Relaxed structures: HfTi

In HfTi, every Ti atom was replaced by Nb or Ta. Each began in the structure of HfTi, and the atoms and the lattice relaxed within its symmetry.

HfTa (C2/m), relaxed in PBEsol (VASP):
{"group": "C2/m", "cell": {"a": 10.173, "b": 4.767, "c": 5.896, "beta": 125.4}, "sites": [["Hf", "2a", 0, 0, 0], ["Hf", "4i", 0.1554, 0.5, 0.8245], ["Ta", "2c", 0, 0, 0.5], ["Ta", "4i", 0.1903, 0.5, 0.3627]]}
